Relaxed structures: CsNiBr3

One point defect at a time was put into CsNiBr3: Ni vacancy; Br vacancy; H interstitial. The perfect cell has 30 atoms. Its lattice was held, and the atoms relaxed.

CsNiBr3 (P63/mmc), spin-polarized, relaxed in r2SCAN:
{"group": "P6_3/mmc", "cell": {"a": 7.574, "c": 6.269}, "sites": [["Br", "6h", 0.1545, 0.309, 0.25], ["Cs", "2d", "1/3", "2/3", 0.75], ["Ni", "2a", 0, 0, 0]]}

A neutral Ni vacancy in CsNiBr3 (P63/mmc), 30-atom cell, spin-polarized, relaxed in r2SCAN:
{"group": "R-3", "cell": {"a": 13.119, "c": 18.807}, "sites": [["Br", "18f", 0.0003, 0.8481, 0.7481], ["Br", "18f", 0.0006, 0.158, 0.9042], ["Br", "18f", 0.0015, 0.8465, 0.4174], ["Cs", "18f", 0.0003, 0.6755, 0.9181], ["Ni", "3b", 0, 0, 0.5], ["Ni", "6c", 0, 0, 0.1661], ["Ni", "6c", 0, 0, 0.3349]]}

A neutral Ni vacancy in CsNiBr3 (P63/mmc), 30-atom cell, spin-polarized, relaxed in PBEsol:
{"group": "R-3", "cell": {"a": 12.845, "c": 18.466}, "sites": [["Br", "18f", 0.0003, 0.1593, 0.9022], ["Br", "18f", 0.0003, 0.1527, 0.2533], ["Br", "18f", 0.0016, 0.8466, 0.4178], ["Cs", "18f", 0.0009, 0.6775, 0.9183], ["Ni", "3b", 0, 0, 0.5], ["Ni", "6c", 0, 0, 0.1686], ["Ni", "6c", 0, 0, 0.3354]]}

A neutral Br vacancy in CsNiBr3 (P63/mmc), 30-atom cell, spin-polarized, relaxed in r2SCAN:
{"group": "C2", "cell": {"a": 14.648, "b": 13.119, "c": 9.832, "beta": 98.48}, "sites": [["Br", "2b", 0, 0.2366, 0.5], ["Br", "4c", 0.0762, 0.6567, 0.1537], ["Br", "4c", 0.0771, 0.0051, 0.6532], ["Br", "4c", 0.0858, 0.5038, 0.6877], ["Br", "4c", 0.0889, 0.1603, 0.1761], ["Br", "4c", 0.1671, 0.9283, 0.3288], ["Br", "4c", 0.1719, 0.7461, 0.8283], ["Br", "4c", 0.2371, 0.5049, 0.9913], ["Br", "4c", 0.2447, 0.1576, 0.4862], ["Cs", "2a", 0, 0.9144, 0], ["Cs", "2b", 0, 0.7479, 0.5], ["Cs", "4c", 0.1678, 0.4153, 0.3419], ["Cs", "4c", 0.1726, 0.2454, 0.8302], ["Ni", "4c", 0.0835, 0.0821, 0.4148], ["Ni", "4c", 0.0847, 0.5971, 0.9159], ["Ni", "4c", 0.2473, 0.5835, 0.7548]]}

A neutral Br vacancy in CsNiBr3 (P63/mmc), 30-atom cell, spin-polarized, relaxed in PBEsol:
{"group": "C2", "cell": {"a": 14.372, "b": 12.845, "c": 9.638, "beta": 98.63}, "sites": [["Br", "2b", 0, 0.2368, 0.5], ["Br", "4c", 0.0759, 0.6562, 0.153], ["Br", "4c", 0.0773, 0.0049, 0.6535], ["Br", "4c", 0.0856, 0.5043, 0.6875], ["Br", "4c", 0.089, 0.16, 0.1758], ["Br", "4c", 0.167, 0.9276, 0.3289], ["Br", "4c", 0.1721, 0.7476, 0.8285], ["Br", "4c", 0.237, 0.505, 0.9916], ["Br", "4c", 0.245, 0.1575, 0.4864], ["Cs", "2a", 0, 0.9139, 0], ["Cs", "2b", 0, 0.7484, 0.5], ["Cs", "4c", 0.1678, 0.4146, 0.3428], ["Cs", "4c", 0.1721, 0.2453, 0.8304], ["Ni", "4c", 0.0836, 0.0819, 0.4149], ["Ni", "4c", 0.0858, 0.5978, 0.9149], ["Ni", "4c", 0.2478, 0.5836, 0.7544]]}

A neutral H interstitial in CsNiBr3 (P63/mmc), 30-atom cell, spin-polarized, relaxed in r2SCAN:
31
Lattice="-7.5743 0 -6.2691 3.7871 6.5595 -6.2691 3.7871 -6.5595 -6.2691" pbc="T T T"
Ni 0.028 -0.015 -15.709
Br 0.017 -2.039 -14.167
Br 1.793 1.009 -14.155
Br -1.723 0.998 -14.125
Ni 0.081 -0.048 -12.595
Br 1.938 -1.128 -11.144
Br -3.757 -4.543 -10.996
Br -1.664 -1.047 -11.009
Br 5.86 -1.036 -10.998
Br 0.09 1.964 -11.013
Cs -3.739 2.159 -10.992
Cs 3.84 2.152 -10.995
Br -1.987 5.527 -10.998
Cs 0.004 -4.368 -10.832
Ni 0.197 -0.112 -9.602
H -0.909 0.531 -8.85
Cs -3.786 -2.196 -7.851
Cs 3.796 -2.189 -7.873
Br -0.04 -1.953 -7.884
Br 1.678 1.004 -7.89
Cs 0.029 4.36 -7.885
Br 2.056 -5.566 -7.84
Br -5.798 0.992 -7.847
Br 3.824 4.501 -7.845
Br -2.008 1.162 -7.523
Ni -7.539 -0.021 -6.286
Ni -0.027 0.017 -6.255
Br -1.719 -1.059 -4.671
Br 1.786 -1.033 -4.746
Br 0.059 2.006 -4.668
Ni 0.042 -0.028 -3.135

A neutral H interstitial in CsNiBr3 (P63/mmc), 30-atom cell, spin-polarized, relaxed in PBEsol:
31
Lattice="-7.4161 0 -6.1552 3.7081 6.4226 -6.1552 3.7081 -6.4226 -6.1552" pbc="T T T"
Ni 0.029 -0.013 -15.423
Br 0.018 -2.003 -13.912
Br -1.688 0.978 -13.864
Br 1.761 0.993 -13.897
Ni 0.087 -0.052 -12.366
Br 1.927 -1.122 -10.964
Br -3.676 -4.44 -10.797
Br -1.629 -1.029 -10.809
Br 5.734 -1.017 -10.795
Br 0.093 1.925 -10.81
Cs -3.666 2.117 -10.793
Cs 3.763 2.101 -10.792
Br -1.94 5.41 -10.795
Cs 0.008 -4.275 -10.62
Ni 0.211 -0.122 -9.448
H -0.909 0.529 -8.711
Br 1.633 0.981 -7.754
Cs 0.027 4.272 -7.75
Br 2.012 -5.448 -7.694
Cs -3.714 -2.148 -7.705
Cs 3.713 -2.142 -7.738
Br -0.045 -1.903 -7.75
Br -5.669 0.973 -7.703
Br 3.744 4.399 -7.697
Br -1.979 1.145 -7.362
Ni -7.38 -0.021 -6.169
Ni -0.036 0.021 -6.135
Br 1.746 -1.012 -4.663
Br -1.692 -1.043 -4.578
Br 0.056 1.972 -4.574
Ni 0.043 -0.029 -3.074
